Relaxed structures: HfTiPd4Al2

Films of HfTiPd4Al2 with (11-20) faces were cut to different thicknesses. Each has the bulk's composition, and bare surfaces. Indices refer to the conventional cell of the ordered crystal (P-6m2). The in-plane lattice was held at the bulk's, and all atoms relaxed.

HfTiPd4Al2 (P-6m2), relaxed in PBEsol:
{"group": "P-6m2", "cell": {"a": 4.224, "c": 8.31}, "sites": [["Al", "2h", "1/3", "2/3", 0.2657], ["Hf", "1e", "2/3", "1/3", 0], ["Pd", "2g", 0, 0, 0.167], ["Pd", "2i", "2/3", "1/3", 0.3391], ["Ti", "1b", 0, 0, 0.5]]}

HfTiPd4Al2 (P-6m2), relaxed in r2SCAN+D3(BJ):
{"group": "P-6m2", "cell": {"a": 4.215, "c": 8.346}, "sites": [["Al", "2h", "1/3", "2/3", 0.2645], ["Hf", "1e", "2/3", "1/3", 0], ["Pd", "2g", 0, 0, 0.1668], ["Pd", "2i", "2/3", "1/3", 0.3396], ["Ti", "1b", 0, 0, 0.5]]}

The (11-20) surface of HfTiPd4Al2 (P-6m2), 4.2 Å film, relaxed in r2SCAN:
16
Lattice="8.39 0 0 0 7.3377 0 0 0 15.1119" pbc="T T F"
Pd 1.412 1.224 6.437
Pd 6.978 1.224 6.437
Pd 2.812 3.652 6.457
Pd 5.578 3.652 6.457
Al 2.174 6.111 6.547
Al 6.216 6.111 6.547
Hf 0 3.722 6.798
Ti 4.195 1.21 6.867
Ti 4.195 4.879 8.245
Hf 0 0.053 8.314
Al 2.174 2.442 8.565
Al 6.216 2.442 8.565
Pd 1.412 4.893 8.675
Pd 6.978 4.893 8.675
Pd 2.812 7.32 8.655
Pd 5.578 7.32 8.655

The (11-20) surface of HfTiPd4Al2 (P-6m2), 4.2 Å film, relaxed in PBEsol:
16
Lattice="8.31 0 0 0 7.3154 0 0 0 15.1119" pbc="T T F"
Pd 1.401 1.226 6.463
Pd 6.909 1.226 6.463
Pd 2.787 3.634 6.477
Pd 5.523 3.634 6.477
Al 2.16 6.094 6.519
Al 6.15 6.094 6.519
Hf 0 3.679 6.784
Ti 4.155 1.235 6.856
Hf 0 0.022 8.328
Ti 4.155 4.893 8.256
Al 2.16 2.436 8.592
Al 6.15 2.436 8.592
Pd 1.401 4.884 8.649
Pd 6.909 4.884 8.649
Pd 2.787 7.292 8.635
Pd 5.523 7.292 8.635

The (11-20) surface of HfTiPd4Al2 (P-6m2), 4.2 Å film, relaxed in r2SCAN+D3(BJ):
16
Lattice="8.346 0 0 0 7.3007 0 0 0 15.1119" pbc="T T F"
Pd 1.407 1.217 6.432
Pd 6.939 1.217 6.432
Pd 2.796 3.635 6.438
Pd 5.55 3.635 6.438
Al 2.176 6.085 6.547
Al 6.17 6.085 6.547
Hf 0 3.711 6.793
Ti 4.173 1.185 6.864
Ti 4.173 4.835 8.247
Hf 0 0.061 8.319
Al 2.176 2.435 8.565
Al 6.17 2.435 8.565
Pd 1.407 4.867 8.68
Pd 6.939 4.867 8.68
Pd 2.796 7.285 8.674
Pd 5.55 7.285 8.674

The (11-20) surface of HfTiPd4Al2 (P-6m2), 6.3 Å film, relaxed in r2SCAN:
24
Lattice="8.39 0 0 0 7.3377 0 0 0 17.2237" pbc="T T F"
Al 2.721 6.161 6.385
Al 5.669 6.161 6.385
Pd 1.441 1.156 6.501
Pd 6.949 1.156 6.501
Pd 2.809 3.668 6.554
Pd 5.581 3.668 6.554
Ti 4.195 1.291 6.737
Hf 0 3.525 6.883
Hf 0 0.144 8.612
Al 2.142 2.434 8.612
Al 6.248 2.434 8.612
Ti 4.195 4.734 8.612
Pd 1.407 5.032 8.612
Pd 6.983 5.032 8.612
Pd 2.847 7.333 8.612
Pd 5.543 7.333 8.612
Hf 0 3.525 10.341
Ti 4.195 1.291 10.487
Pd 1.441 1.156 10.723
Pd 6.949 1.156 10.723
Pd 2.809 3.668 10.67
Pd 5.581 3.668 10.67
Al 2.721 6.161 10.839
Al 5.669 6.161 10.839

The (11-20) surface of HfTiPd4Al2 (P-6m2), 6.3 Å film, relaxed in PBEsol:
24
Lattice="8.31 0 0 0 7.3154 0 0 0 17.2237" pbc="T T F"
Al 2.621 6.139 6.389
Al 5.689 6.139 6.389
Pd 1.413 1.173 6.532
Pd 6.897 1.173 6.532
Pd 2.792 3.652 6.568
Pd 5.518 3.652 6.568
Ti 4.155 1.275 6.737
Hf 0 3.557 6.821
Hf 0 0.085 8.612
Al 2.12 2.426 8.612
Al 6.191 2.426 8.612
Ti 4.155 4.766 8.612
Pd 1.395 4.986 8.612
Pd 6.915 4.986 8.612
Pd 2.819 7.297 8.612
Pd 5.491 7.297 8.612
Hf 0 3.557 10.403
Ti 4.155 1.275 10.486
Pd 1.413 1.173 10.692
Pd 6.897 1.173 10.692
Pd 2.792 3.652 10.655
Pd 5.518 3.652 10.655
Al 2.621 6.139 10.835
Al 5.689 6.139 10.835

The (11-20) surface of HfTiPd4Al2 (P-6m2), 6.3 Å film, relaxed in r2SCAN+D3(BJ):
24
Lattice="8.346 0 0 0 7.3007 0 0 0 17.2237" pbc="T T F"
Al 2.708 6.134 6.372
Al 5.638 6.134 6.372
Pd 1.422 1.153 6.511
Pd 6.924 1.153 6.511
Pd 2.794 3.647 6.549
Pd 5.552 3.647 6.549
Ti 4.173 1.283 6.733
Hf 0 3.548 6.832
Hf 0 0.113 8.612
Al 2.114 2.42 8.612
Al 6.232 2.42 8.612
Ti 4.173 4.711 8.612
Pd 1.4 4.987 8.612
Pd 6.946 4.987 8.612
Pd 2.831 7.285 8.612
Pd 5.515 7.285 8.612
Hf 0 3.548 10.392
Ti 4.173 1.283 10.491
Pd 1.422 1.153 10.713
Pd 6.924 1.153 10.713
Pd 2.794 3.647 10.674
Pd 5.552 3.647 10.674
Al 2.708 6.134 10.852
Al 5.638 6.134 10.852

The (11-20) surface of HfTiPd4Al2 (P-6m2), 8.4 Å film, relaxed in r2SCAN:
32
Lattice="8.39 0 0 0 7.3377 0 0 0 19.3356" pbc="T T F"
Pd 1.402 1.212 6.522
Pd 6.988 1.212 6.522
Pd 2.828 3.678 6.517
Pd 5.562 3.678 6.517
Al 2.273 6.134 6.485
Al 6.117 6.134 6.485
Ti 4.195 1.187 6.727
Hf 0 3.689 6.678
Hf 0 0.037 8.526
Ti 4.195 4.843 8.502
Al 2.206 2.438 8.566
Al 6.184 2.438 8.566
Pd 1.39 4.912 8.634
Pd 7 4.912 8.634
Pd 2.849 7.322 8.67
Pd 5.541 7.322 8.67
Pd 1.39 1.243 10.702
Pd 7 1.243 10.702
Pd 2.849 3.653 10.665
Pd 5.541 3.653 10.665
Ti 4.195 1.174 10.833
Hf 0 3.706 10.81
Al 2.206 6.107 10.77
Al 6.184 6.107 10.77
Ti 4.195 4.856 12.609
Hf 0 0.02 12.658
Pd 2.828 0.009 12.819
Pd 5.562 0.009 12.819
Pd 1.402 4.881 12.814
Pd 6.988 4.881 12.814
Al 2.273 2.465 12.851
Al 6.117 2.465 12.851

The (11-20) surface of HfTiPd4Al2 (P-6m2), 8.4 Å film, relaxed in PBEsol:
32
Lattice="8.31 0 0 0 7.3154 0 0 0 19.3356" pbc="T T F"
Pd 1.395 1.209 6.531
Pd 6.915 1.209 6.531
Pd 2.799 3.665 6.529
Pd 5.511 3.665 6.529
Al 2.251 6.114 6.486
Al 6.059 6.114 6.486
Ti 4.155 1.213 6.731
Hf 0 3.655 6.683
Hf 0 0.035 8.533
Ti 4.155 4.834 8.511
Al 2.192 2.431 8.578
Al 6.118 2.431 8.578
Pd 1.379 4.896 8.637
Pd 6.931 4.896 8.637
Pd 2.82 7.298 8.664
Pd 5.49 7.298 8.664
Pd 1.379 1.238 10.699
Pd 6.931 1.238 10.699
Pd 2.82 3.64 10.671
Pd 5.49 3.64 10.671
Ti 4.155 1.176 10.824
Hf 0 3.693 10.802
Al 2.192 6.089 10.758
Al 6.118 6.089 10.758
Ti 4.155 4.871 12.605
Hf 0 7.313 12.652
Pd 2.799 0.007 12.807
Pd 5.511 0.007 12.807
Al 2.251 2.456 12.849
Al 6.059 2.456 12.849
Pd 1.395 4.866 12.805
Pd 6.915 4.866 12.805

The (11-20) surface of HfTiPd4Al2 (P-6m2), 8.4 Å film, relaxed in r2SCAN+D3(BJ):
32
Lattice="8.346 0 0 0 7.3007 0 0 0 19.3356" pbc="T T F"
Pd 1.395 1.203 6.52
Pd 6.951 1.203 6.52
Pd 2.814 3.658 6.517
Pd 5.532 3.658 6.517
Al 2.28 6.106 6.48
Al 6.066 6.106 6.48
Ti 4.173 1.178 6.724
Hf 0 3.679 6.668
Hf 0 0.038 8.531
Ti 4.173 4.817 8.51
Al 2.189 2.426 8.566
Al 6.157 2.426 8.566
Pd 1.383 4.888 8.633
Pd 6.963 4.888 8.633
Pd 2.834 7.285 8.675
Pd 5.512 7.285 8.675
Pd 1.383 1.238 10.703
Pd 6.963 1.238 10.703
Pd 2.834 3.634 10.66
Pd 5.512 3.634 10.66
Ti 4.173 1.166 10.825
Hf 0 3.688 10.805
Al 2.189 6.076 10.77
Al 6.157 6.076 10.77
Ti 4.173 4.828 12.611
Hf 0 0.028 12.668
Pd 2.814 0.007 12.819
Pd 5.532 0.007 12.819
Pd 1.395 4.853 12.815
Pd 6.951 4.853 12.815
Al 2.28 2.455 12.856
Al 6.066 2.455 12.856

The (11-20) surface of HfTiPd4Al2 (P-6m2), 10.6 Å film, relaxed in r2SCAN:
40
Lattice="8.39 0 0 0 7.3377 0 0 0 21.4474" pbc="T T F"
Pd 1.407 1.212 6.534
Pd 6.983 1.212 6.534
Pd 2.826 3.679 6.532
Pd 5.564 3.679 6.532
Al 2.255 6.128 6.464
Al 6.135 6.128 6.464
Ti 4.195 1.228 6.737
Hf 0 3.657 6.69
Hf 0 0.044 8.535
Ti 4.195 4.842 8.516
Al 2.213 2.444 8.607
Al 6.177 2.444 8.607
Pd 1.395 4.912 8.623
Pd 6.995 4.912 8.623
Pd 2.849 7.318 8.639
Pd 5.541 7.318 8.639
Pd 1.396 1.22 10.724
Pd 6.994 1.22 10.724
Ti 4.195 1.257 10.724
Hf 0 3.649 10.724
Pd 2.844 3.666 10.724
Pd 5.547 3.666 10.724
Al 2.218 6.106 10.724
Al 6.172 6.106 10.724
Al 2.213 2.444 12.841
Al 6.177 2.444 12.841
Pd 1.395 4.912 12.824
Pd 6.995 4.912 12.824
Pd 2.849 7.318 12.808
Pd 5.541 7.318 12.808
Hf 0 0.044 12.913
Ti 4.195 4.842 12.932
Ti 4.195 1.228 14.711
Hf 0 3.657 14.758
Pd 1.407 1.212 14.914
Pd 6.983 1.212 14.914
Pd 2.826 3.679 14.915
Pd 5.564 3.679 14.915
Al 2.255 6.128 14.983
Al 6.135 6.128 14.983

The (11-20) surface of HfTiPd4Al2 (P-6m2), 10.6 Å film, relaxed in PBEsol:
40
Lattice="8.31 0 0 0 7.3154 0 0 0 21.4474" pbc="T T F"
Pd 1.398 1.211 6.545
Pd 6.912 1.211 6.545
Pd 2.797 3.666 6.546
Pd 5.513 3.666 6.546
Al 2.23 6.11 6.468
Al 6.08 6.11 6.468
Ti 4.155 1.247 6.742
Hf 0 3.631 6.699
Hf 0 0.04 8.544
Ti 4.155 4.837 8.524
Al 2.198 2.436 8.617
Al 6.113 2.436 8.617
Pd 1.383 4.897 8.63
Pd 6.927 4.897 8.63
Pd 2.819 7.294 8.639
Pd 5.491 7.294 8.639
Pd 1.385 1.211 10.724
Ti 4.155 1.243 10.724
Pd 6.925 1.211 10.724
Hf 0 3.64 10.724
Pd 2.815 3.653 10.724
Pd 5.495 3.653 10.724
Al 2.215 6.086 10.724
Al 6.095 6.086 10.724
Al 2.198 2.436 12.83
Al 6.113 2.436 12.83
Pd 1.383 4.897 12.817
Pd 6.927 4.897 12.817
Pd 2.819 7.294 12.809
Pd 5.491 7.294 12.809
Hf 0 0.04 12.903
Ti 4.155 4.837 12.923
Ti 4.155 1.247 14.705
Hf 0 3.631 14.749
Pd 1.398 1.211 14.903
Pd 6.912 1.211 14.903
Pd 2.797 3.666 14.902
Pd 5.513 3.666 14.902
Al 2.23 6.11 14.979
Al 6.08 6.11 14.979

The (11-20) surface of HfTiPd4Al2 (P-6m2), 10.6 Å film, relaxed in r2SCAN+D3(BJ):
40
Lattice="8.346 0 0 0 7.3007 0 0 0 21.4474" pbc="T T F"
Pd 1.4 1.201 6.534
Pd 6.946 1.201 6.534
Pd 2.813 3.658 6.536
Pd 5.533 3.658 6.536
Al 2.284 6.102 6.463
Al 6.061 6.102 6.463
Ti 4.173 1.215 6.733
Hf 0 3.645 6.683
Hf 0 0.042 8.538
Ti 4.173 4.812 8.535
Al 2.195 2.431 8.611
Al 6.151 2.431 8.611
Pd 1.389 4.889 8.622
Pd 6.957 4.889 8.622
Pd 2.834 7.282 8.651
Pd 5.512 7.282 8.651
Pd 1.386 1.215 10.724
Pd 6.96 1.215 10.724
Ti 4.173 1.252 10.724
Hf 0 3.639 10.724
Pd 2.829 3.649 10.724
Pd 5.517 3.649 10.724
Al 2.194 6.075 10.724
Al 6.152 6.075 10.724
Al 2.195 2.431 12.837
Al 6.151 2.431 12.837
Pd 1.389 4.889 12.825
Pd 6.957 4.889 12.825
Pd 2.834 7.282 12.797
Pd 5.512 7.282 12.797
Hf 0 0.042 12.909
Ti 4.173 4.812 12.913
Ti 4.173 1.215 14.714
Hf 0 3.645 14.764
Pd 1.4 1.201 14.913
Pd 6.946 1.201 14.913
Pd 2.813 3.658 14.911
Pd 5.533 3.658 14.911
Al 2.284 6.102 14.984
Al 6.061 6.102 14.984
